Relaxed structures: TaMo3S5Te3

A uniaxial stress strained TaMo3S5Te3 along [100]. Positive strain is tensile. Indices refer to the conventional cell of the ordered crystal (Pm). The atoms and the rest of the lattice relaxed, so that the only stress is the imposed one.

TaMo3S5Te3 (Pm), relaxed in r2SCAN+D3(BJ) (VASP):
{"group": "Pm", "cell": {"a": 5.786, "b": 3.244, "c": 13.36, "beta": 90.35}, "sites": [["Mo", "1a", 0.1646, 0, 0.7506], ["Mo", "1b", 0.327, 0.5, 0.2548], ["Mo", "1b", 0.6642, 0.5, 0.7501], ["S", "1a", 0.1751, 0, 0.3675], ["S", "1a", 0.832, 0, 0.637], ["S", "1a", 0.8335, 0, 0.8638], ["S", "1b", 0.3294, 0.5, 0.6366], ["S", "1b", 0.3344, 0.5, 0.8638], ["Ta", "1a", 0.8509, 0, 0.256], ["Te", "1a", 0.1673, 0, 0.1058], ["Te", "1b", 0.658, 0.5, 0.405], ["Te", "1b", 0.6637, 0.5, 0.109]]}

TaMo3S5Te3 (Pm), +0.8% uniaxial strain along [100], relaxed in r2SCAN+D3(BJ) (VASP):
{"group": "Pm", "cell": {"a": 5.828, "b": 3.236, "c": 13.342, "beta": 90.34}, "sites": [["Mo", "1a", 0.1649, 0, 0.7505], ["Mo", "1b", 0.3258, 0.5, 0.2549], ["Mo", "1b", 0.6646, 0.5, 0.7499], ["S", "1a", 0.1743, 0, 0.3681], ["S", "1a", 0.8328, 0, 0.6369], ["S", "1a", 0.8341, 0, 0.8637], ["S", "1b", 0.3301, 0.5, 0.6365], ["S", "1b", 0.335, 0.5, 0.8637], ["Ta", "1a", 0.8524, 0, 0.2562], ["Te", "1a", 0.1667, 0, 0.1056], ["Te", "1b", 0.6567, 0.5, 0.4047], ["Te", "1b", 0.6624, 0.5, 0.1093]]}

TaMo3S5Te3 (Pm), +0.8% uniaxial strain along [100], relaxed in PBE+D3(BJ) (VASP):
{"group": "Pm", "cell": {"a": 5.78, "b": 3.208, "c": 13.017, "beta": 90.32}, "sites": [["Mo", "1a", 0.1652, 0, 0.7512], ["Mo", "1b", 0.3276, 0.5, 0.2548], ["Mo", "1b", 0.6647, 0.5, 0.7505], ["S", "1a", 0.174, 0, 0.3719], ["S", "1a", 0.8337, 0, 0.6338], ["S", "1a", 0.8345, 0, 0.8681], ["S", "1b", 0.3304, 0.5, 0.6333], ["S", "1b", 0.3355, 0.5, 0.8681], ["Ta", "1a", 0.8502, 0, 0.2558], ["Te", "1a", 0.1667, 0, 0.1004], ["Te", "1b", 0.6558, 0.5, 0.4095], ["Te", "1b", 0.6617, 0.5, 0.1026]]}

TaMo3S5Te3 (Pm), +1.6% uniaxial strain along [100], relaxed in r2SCAN+D3(BJ) (VASP):
{"group": "Pm", "cell": {"a": 5.874, "b": 3.229, "c": 13.321, "beta": 90.32}, "sites": [["Mo", "1a", 0.1655, 0, 0.7504], ["Mo", "1b", 0.3242, 0.5, 0.255], ["Mo", "1b", 0.6652, 0.5, 0.7498], ["S", "1a", 0.1735, 0, 0.3686], ["S", "1a", 0.8338, 0, 0.6368], ["S", "1a", 0.8349, 0, 0.8635], ["S", "1b", 0.331, 0.5, 0.6365], ["S", "1b", 0.3358, 0.5, 0.8635], ["Ta", "1a", 0.854, 0, 0.2564], ["Te", "1a", 0.1659, 0, 0.1054], ["Te", "1b", 0.6551, 0.5, 0.4043], ["Te", "1b", 0.6611, 0.5, 0.1097]]}

TaMo3S5Te3 (Pm), +1.6% uniaxial strain along [100], relaxed in PBE+D3(BJ) (VASP):
{"group": "Pm", "cell": {"a": 5.825, "b": 3.201, "c": 12.997, "beta": 90.3}, "sites": [["Mo", "1a", 0.1655, 0, 0.7511], ["Mo", "1b", 0.3261, 0.5, 0.2549], ["Mo", "1b", 0.6651, 0.5, 0.7504], ["S", "1a", 0.1734, 0, 0.3725], ["S", "1a", 0.8346, 0, 0.6337], ["S", "1a", 0.8352, 0, 0.8679], ["S", "1b", 0.3312, 0.5, 0.6332], ["S", "1b", 0.3362, 0.5, 0.8679], ["Ta", "1a", 0.8521, 0, 0.256], ["Te", "1a", 0.1661, 0, 0.1002], ["Te", "1b", 0.6542, 0.5, 0.4091], ["Te", "1b", 0.6604, 0.5, 0.1031]]}

TaMo3S5Te3 (Pm), +2.4% uniaxial strain along [100], relaxed in r2SCAN+D3(BJ) (VASP):
{"group": "Pm", "cell": {"a": 5.921, "b": 3.221, "c": 13.302, "beta": 90.31}, "sites": [["Mo", "1a", 0.166, 0, 0.7503], ["Mo", "1b", 0.3224, 0.5, 0.255], ["Mo", "1b", 0.6658, 0.5, 0.7497], ["S", "1a", 0.1728, 0, 0.3692], ["S", "1a", 0.8347, 0, 0.6368], ["S", "1a", 0.8356, 0, 0.8633], ["S", "1b", 0.3319, 0.5, 0.6365], ["S", "1b", 0.3366, 0.5, 0.8633], ["Ta", "1a", 0.8559, 0, 0.2566], ["Te", "1a", 0.1652, 0, 0.1051], ["Te", "1b", 0.6535, 0.5, 0.404], ["Te", "1b", 0.6597, 0.5, 0.1101]]}

TaMo3S5Te3 (Pm), +2.4% uniaxial strain along [100], relaxed in PBE+D3(BJ) (VASP):
{"group": "Pm", "cell": {"a": 5.871, "b": 3.194, "c": 12.975, "beta": 90.3}, "sites": [["Mo", "1a", 0.1658, 0, 0.751], ["Mo", "1b", 0.3244, 0.5, 0.255], ["Mo", "1b", 0.6655, 0.5, 0.7503], ["S", "1a", 0.1729, 0, 0.3731], ["S", "1a", 0.8353, 0, 0.6336], ["S", "1a", 0.8358, 0, 0.8677], ["S", "1b", 0.332, 0.5, 0.6332], ["S", "1b", 0.3369, 0.5, 0.8677], ["Ta", "1a", 0.854, 0, 0.2562], ["Te", "1a", 0.1654, 0, 0.0999], ["Te", "1b", 0.6528, 0.5, 0.4087], ["Te", "1b", 0.6591, 0.5, 0.1037]]}

TaMo3S5Te3 (Pm), +2.4% uniaxial strain along [100], other dimensions held, relaxed in r2SCAN+D3(BJ) (VASP):
{"group": "Pm", "cell": {"a": 5.921, "b": 3.243, "c": 13.36, "beta": 90.36}, "sites": [["Mo", "1a", 0.1658, 0, 0.7504], ["Mo", "1b", 0.3226, 0.5, 0.2548], ["Mo", "1b", 0.6656, 0.5, 0.7499], ["S", "1a", 0.1735, 0, 0.3679], ["S", "1a", 0.8339, 0, 0.6376], ["S", "1a", 0.8353, 0, 0.8628], ["S", "1b", 0.3313, 0.5, 0.6373], ["S", "1b", 0.3363, 0.5, 0.8628], ["Ta", "1a", 0.8552, 0, 0.2564], ["Te", "1a", 0.1653, 0, 0.1059], ["Te", "1b", 0.6547, 0.5, 0.403], ["Te", "1b", 0.6605, 0.5, 0.1112]]}

TaMo3S5Te3 (Pm), +2.4% uniaxial strain along [100], other dimensions held, relaxed in PBE+D3(BJ) (VASP):
{"group": "Pm", "cell": {"a": 5.871, "b": 3.214, "c": 13.042, "beta": 90.33}, "sites": [["Mo", "1a", 0.1657, 0, 0.7511], ["Mo", "1b", 0.3247, 0.5, 0.2547], ["Mo", "1b", 0.6653, 0.5, 0.7505], ["S", "1a", 0.1735, 0, 0.3717], ["S", "1a", 0.8346, 0, 0.6346], ["S", "1a", 0.8355, 0, 0.8672], ["S", "1b", 0.3316, 0.5, 0.6342], ["S", "1b", 0.3365, 0.5, 0.8671], ["Ta", "1a", 0.8534, 0, 0.256], ["Te", "1a", 0.1656, 0, 0.1007], ["Te", "1b", 0.6537, 0.5, 0.4077], ["Te", "1b", 0.6599, 0.5, 0.1046]]}
